Relaxed structures: Ba4SrTe5

In Ba4SrTe5, every Sr atom was replaced by Mg, Ca, Cd or Pb. Each began in the structure of Ba4SrTe5, and the atoms and the lattice relaxed within its symmetry.

Ba4SrTe5 (I4/mmm), relaxed in PBEsol (our DFT code):
{"group": "I4/mmm", "cell": {"a": 4.87, "c": 34.365}, "sites": [["Ba", "4e", 0, 0, 0.1991], ["Ba", "4e", 0, 0, 0.4013], ["Sr", "2a", 0, 0, 0], ["Te", "2b", 0, 0, 0.5], ["Te", "4e", 0, 0, 0.0974], ["Te", "4e", 0, 0, 0.3001]]}

Ba4SrTe5 (I4/mmm), relaxed in r2SCAN (our DFT code):
{"group": "I4/mmm", "cell": {"a": 4.952, "c": 34.951}, "sites": [["Ba", "4e", 0, 0, 0.199], ["Ba", "4e", 0, 0, 0.4014], ["Sr", "2a", 0, 0, 0], ["Te", "2b", 0, 0, 0.5], ["Te", "4e", 0, 0, 0.0972], ["Te", "4e", 0, 0, 0.3002]]}

Ba4SrTe5 (I4/mmm), relaxed in vdW-DF2 (VASP):
{"group": "I4/mmm", "cell": {"a": 5.055, "c": 35.673}, "sites": [["Ba", "4e", 0, 0, 0.199], ["Ba", "4e", 0, 0, 0.4014], ["Sr", "2a", 0, 0, 0], ["Te", "2b", 0, 0, 0.5], ["Te", "4e", 0, 0, 0.0972], ["Te", "4e", 0, 0, 0.3002]]}

Ba4SrTe5 (I4/mmm), relaxed in rev-vdW-DF2 (CP2K):
{"group": "I4/mmm", "cell": {"a": 4.927, "c": 34.763}, "sites": [["Ba", "4e", 0, 0, 0.1989], ["Ba", "4e", 0, 0, 0.4012], ["Sr", "2a", 0, 0, 0], ["Te", "2b", 0, 0, 0.5], ["Te", "4e", 0, 0, 0.097], ["Te", "4e", 0, 0, 0.3001]]}

Ba4MgTe5 (I4/mmm), unstable to distortion according to a learned potential, relaxed in PBEsol (our DFT code):
{"group": "I4/mmm", "cell": {"a": 4.835, "c": 33.504}, "sites": [["Ba", "4e", 0, 0, 0.1965], ["Ba", "4e", 0, 0, 0.4037], ["Mg", "2a", 0, 0, 0], ["Te", "2b", 0, 0, 0.5], ["Te", "4e", 0, 0, 0.0898], ["Te", "4e", 0, 0, 0.2999]]}

Ba4MgTe5 (I4/mmm), unstable to distortion according to a learned potential, relaxed in r2SCAN (our DFT code):
{"group": "I4/mmm", "cell": {"a": 4.919, "c": 33.972}, "sites": [["Ba", "4e", 0, 0, 0.1964], ["Ba", "4e", 0, 0, 0.4043], ["Mg", "2a", 0, 0, 0], ["Te", "2b", 0, 0, 0.5], ["Te", "4e", 0, 0, 0.089], ["Te", "4e", 0, 0, 0.3003]]}

Ba4MgTe5 (I4/mmm), unstable to distortion according to a learned potential, relaxed in vdW-DF2 (VASP):
{"group": "I4/mmm", "cell": {"a": 5.035, "c": 34.74}, "sites": [["Ba", "4e", 0, 0, 0.1967], ["Ba", "4e", 0, 0, 0.4041], ["Mg", "2a", 0, 0, 0], ["Te", "2b", 0, 0, 0.5], ["Te", "4e", 0, 0, 0.0897], ["Te", "4e", 0, 0, 0.3004]]}

Ba4CaTe5 (I4/mmm), relaxed in vdW-DF2 (VASP):
{"group": "I4/mmm", "cell": {"a": 5.03, "c": 35.303}, "sites": [["Ba", "4e", 0, 0, 0.1981], ["Ba", "4e", 0, 0, 0.4025], ["Ca", "2a", 0, 0, 0], ["Te", "2b", 0, 0, 0.5], ["Te", "4e", 0, 0, 0.0942], ["Te", "4e", 0, 0, 0.3004]]}

Ba4CdTe5 (I4/mmm), unstable to distortion according to a learned potential, relaxed in PBEsol (our DFT code):
{"group": "I4/mmm", "cell": {"a": 4.84, "c": 33.575}, "sites": [["Ba", "4e", 0, 0, 0.1969], ["Ba", "4e", 0, 0, 0.4038], ["Cd", "2a", 0, 0, 0], ["Te", "2b", 0, 0, 0.5], ["Te", "4e", 0, 0, 0.0907], ["Te", "4e", 0, 0, 0.3]]}

Ba4CdTe5 (I4/mmm), unstable to distortion according to a learned potential, relaxed in r2SCAN (our DFT code):
{"group": "I4/mmm", "cell": {"a": 4.926, "c": 34.089}, "sites": [["Ba", "4e", 0, 0, 0.1969], ["Ba", "4e", 0, 0, 0.4043], ["Cd", "2a", 0, 0, 0], ["Te", "2b", 0, 0, 0.5], ["Te", "4e", 0, 0, 0.0903], ["Te", "4e", 0, 0, 0.3004]]}

Ba4CdTe5 (I4/mmm), unstable to distortion according to a learned potential, relaxed in vdW-DF2 (VASP):
{"group": "I4/mmm", "cell": {"a": 5.038, "c": 35.245}, "sites": [["Ba", "4e", 0, 0, 0.1982], ["Ba", "4e", 0, 0, 0.4034], ["Cd", "2a", 0, 0, 0], ["Te", "2b", 0, 0, 0.5], ["Te", "4e", 0, 0, 0.0942], ["Te", "4e", 0, 0, 0.3005]]}

Ba4PbTe5 (I4/mmm), unstable to distortion according to a learned potential, relaxed in vdW-DF2 (VASP):
{"group": "I4/mmm", "cell": {"a": 5.048, "c": 35.677}, "sites": [["Ba", "4e", 0, 0, 0.1993], ["Ba", "4e", 0, 0, 0.402], ["Pb", "2a", 0, 0, 0], ["Te", "2b", 0, 0, 0.5], ["Te", "4e", 0, 0, 0.0974], ["Te", "4e", 0, 0, 0.3004]]}

Ba4PbTe5 (I4/mmm), unstable to distortion according to a learned potential, relaxed in rev-vdW-DF2 (CP2K):
{"group": "I4/mmm", "cell": {"a": 4.918, "c": 34.772}, "sites": [["Ba", "4e", 0, 0, 0.1992], ["Ba", "4e", 0, 0, 0.4018], ["Pb", "2a", 0, 0, 0], ["Te", "2b", 0, 0, 0.5], ["Te", "4e", 0, 0, 0.0974], ["Te", "4e", 0, 0, 0.3002]]}

Ba4CdTe5 (I4/mmm), held on the lattice of Ba4SrTe5, relaxed in HSE06 (our DFT code):
{"group": "I4/mmm", "cell": {"a": 4.94, "c": 34.866}, "sites": [["Ba", "4e", 0, 0, 0.1974], ["Ba", "4e", 0, 0, 0.4054], ["Cd", "2a", 0, 0, 0], ["Te", "2b", 0, 0, 0.5], ["Te", "4e", 0, 0, 0.0898], ["Te", "4e", 0, 0, 0.3008]]}

Ba4CdTe5 (I4/mmm), held on the lattice of Ba4SrTe5, relaxed in PBEsol (our DFT code):
{"group": "I4/mmm", "cell": {"a": 4.87, "c": 34.365}, "sites": [["Ba", "4e", 0, 0, 0.1974], ["Ba", "4e", 0, 0, 0.4045], ["Cd", "2a", 0, 0, 0], ["Te", "2b", 0, 0, 0.5], ["Te", "4e", 0, 0, 0.0906], ["Te", "4e", 0, 0, 0.3004]]}

Ba4CdTe5 (I4/mmm), held on the lattice of Ba4SrTe5, relaxed in r2SCAN (our DFT code):
{"group": "I4/mmm", "cell": {"a": 4.952, "c": 34.951}, "sites": [["Ba", "4e", 0, 0, 0.1974], ["Ba", "4e", 0, 0, 0.4051], ["Cd", "2a", 0, 0, 0], ["Te", "2b", 0, 0, 0.5], ["Te", "4e", 0, 0, 0.0902], ["Te", "4e", 0, 0, 0.3007]]}

Ba4CdTe5 (I4/mmm), held on the lattice of Ba4SrTe5, relaxed in vdW-DF2 (VASP):
{"group": "I4/mmm", "cell": {"a": 5.055, "c": 35.673}, "sites": [["Ba", "4e", 0, 0, 0.1984], ["Ba", "4e", 0, 0, 0.4035], ["Cd", "2a", 0, 0, 0], ["Te", "2b", 0, 0, 0.5], ["Te", "4e", 0, 0, 0.0945], ["Te", "4e", 0, 0, 0.3006]]}
